Computed properties of Zn4SeSTe2 (Ama2)

Zn4SeSTe2 was modelled from Zn2SeTe (I-42d) by replacing 50% of the Se by S in an ordered pattern, then rearranging the Se and Te atoms into a pattern of space group Ama2.

Structure relaxed by HSE06 in the program VASP. Relaxed separately: r2SCAN (VASP), the machine-learned potential PET-OMat-S and PBEsol (VASP).

Computing times, on virtual CPUs of a shared Intel Xeon server
Method | k-points | One run
HSE06 (VASP) | 2×2×2 | 6.8 min on 16 CPUs
PBEsol (VASP) | 4×4×3 | 4.2 min on 2 CPUs
r2SCAN (VASP) | 4×4×3 | 3.5 min on 16 CPUs
r2SCANh (VASP) | 2×2×2 | 3.8 min on 16 CPUs
PET-OMat-S | n/a | under 1 s on 1 CPU
One run is the wall time to compute the 16-atom cell from scratch, at fixed geometry with those k-points, plus any analysis of its bands, orbitals and charges, which differs between methods. Semilocal runs correct the energies, forces and stresses of HSE06 (VASP) for a coarse k-mesh, and a single run's time leaves them out.

Spin-orbit coupling is left out of the properties listed below, though the crystal holds Te. The formation energy's elemental references include the S8 molecule. The HSE06 k-mesh is coarse, which can put its gap about 0.05 eV off.

{"space_group": "Ama2 (No. 40)", "abc_angstrom": [8.284, 8.279, 11.682], "angles": [90, 90, 90], "sites": [["Zn", "4b", 0.25, 0.0177, 0.3771], ["Zn", "4b", 0.25, 0.4778, 0.3665], ["Zn", "8c", 0.0198, 0.26, 0.1282], ["S", "4b", 0.25, 0.2478, 0.2497], ["Se", "4a", 0, 0, 0.4999], ["Te", "4a", 0, 0, 0.0004], ["Te", "4b", 0.25, 0.2497, 0.75]]}

At 0 K, PET-OMat-S finds no imaginary vibration at the zone centre. In HSE06 another ordering, of space group C2, lies 7 meV/atom lower.

Property | HSE06 | r2SCAN | PET-OMat-S | PBEsol
Band gap (eV) | 1.93 | 1.48 | n/a | 0.93
Formation energy (eV/atom) | −0.725 | −0.705 | −0.588 | −0.538
Volume per atom (Å³) | 25.04 | 24.64 | 25.53 | 24.18
Bulk modulus (GPa) | n/a | n/a | 51 | n/a
Harmonic-mean electron mass (m_e) | n/a | n/a | n/a | 0.104
Harmonic-mean hole mass (m_e) | n/a | n/a | n/a | 0.23

In HSE06 the gap is direct in this ordered cell. The force field Stillinger-Weber disagrees on the bulk modulus, giving 85 GPa.